Relaxed structures: MgS

In MgS, every S atom was replaced by O, Se or Te. Each began in the structure of MgS, and the atoms and the lattice relaxed within its symmetry.

MgS (F-43m), relaxed in PBE+D3(BJ) (VASP):
{"group": "F-43m", "cell": {"a": 5.623}, "sites": [["Mg", "4a", 0, 0, 0], ["S", "4c", 0.25, 0.25, 0.25]]}

MgS (F-43m), relaxed in r2SCAN+D4 (VASP):
{"group": "F-43m", "cell": {"a": 5.635}, "sites": [["Mg", "4a", 0, 0, 0], ["S", "4c", 0.25, 0.25, 0.25]]}

MgS (F-43m), relaxed in PBE+SOC (SIESTA):
{"group": "F-43m", "cell": {"a": 5.738}, "sites": [["Mg", "4a", 0, 0, 0], ["S", "4c", 0.25, 0.25, 0.25]]}

MgO (F-43m), relaxed in r2SCAN+D4 (VASP):
{"group": "F-43m", "cell": {"a": 4.548}, "sites": [["Mg", "4a", 0, 0, 0], ["O", "4c", 0.25, 0.25, 0.25]]}

MgTe (F-43m), relaxed in PBE+SOC (SIESTA):
{"group": "F-43m", "cell": {"a": 6.545}, "sites": [["Mg", "4a", 0, 0, 0], ["Te", "4c", 0.25, 0.25, 0.25]]}

MgSe (F-43m), held on the lattice of MgS, relaxed in PBE (GPAW):
{"group": "F-43m", "cell": {"a": 5.696}, "sites": [["Mg", "4a", 0, 0, 0], ["Se", "4c", 0.25, 0.25, 0.25]]}

MgSe (F-43m), held on the lattice of MgS, relaxed in r2SCAN+D4 (VASP):
{"group": "F-43m", "cell": {"a": 5.635}, "sites": [["Mg", "4a", 0, 0, 0], ["Se", "4c", 0.25, 0.25, 0.25]]}
